Monoclinic BaHgOSe from first principles

This crystal was modelled from BaHgOS (Pm; itself made from BaCdO2 by substitution) by replacing S by Se.

The geometry is from PBE (420 eV cutoff) under symmetry constraints. Single-point runs followed with the hybrid HSE06 and r2SCAN. Values from the machine-learned potential MACE-MPA-0 follow a separate relaxation.

Computing times, on virtual CPUs of a shared Intel Xeon (Granite Rapids) server
Method | k-points | One run
PBE | 4×7×2 | 2.6 min on 1 CPU
r2SCAN | 4×7×2 | 5.5 min on 4 CPUs
HSE06 | 2×4×1 | 7.7 min on 2 CPUs
MACE-MPA-0 | n/a | under 1 s on 1 CPU
One run is the wall time to compute the 16-atom cell from scratch, at fixed geometry with those k-points, plus any analysis of its bands, orbitals and charges, which differs between methods.

A machine-learned potential finds that this structure, once disturbed, distorts and gains at least 74 meV per atom. Spin-orbit coupling is left out of the properties listed below, though the crystal holds Hg. A review of the runs doubts the band gap from HSE06, as the step to a band edge, which was taken from another method's bands, may not hold here.

The crystal is monoclinic (Pm). Its primitive cell in fractional coordinates:
a, b, c = 7.216, 3.927, 14.318 Å; α, β, γ = 90°, 83.65°, 90°
O 0.6978 0.5 0.9857
O 0.5273 0 0.2194
O 0.0373 0.5 0.728
O 0.9939 0 0.2687
Se 0.7342 0 0.5147
Se 0.3148 0.5 0.4526
Se 0.1594 0 0.0168
Se 0.5281 0.5 0.7621
Ba 0.8376 0 0.8515
Ba 0.241 0.5 0.2049
Ba 0.2658 0 0.6535
Ba 0.7231 0.5 0.3015
Hg 0.3565 0.5 0.9292
Hg 0.844 0.5 0.6207
Hg 0.6543 0 0.0751
Hg 0.0851 0 0.4156

Property | Method and value
Band gap (eV) | PBE gives 0.00, HSE06 gives 0.52, r2SCAN gives 0.12
Formation energy (eV/atom) | PBE gives −1.282, MACE-MPA-0 gives −1.342
Volume per atom (Å³) | PBE gives 25.20, MACE-MPA-0 gives 25.62

It has no band gap in PBE.

At 0 K, MACE-MPA-0 finds it unstable, with imaginary vibration at the zone centre (down to 69i cm⁻¹).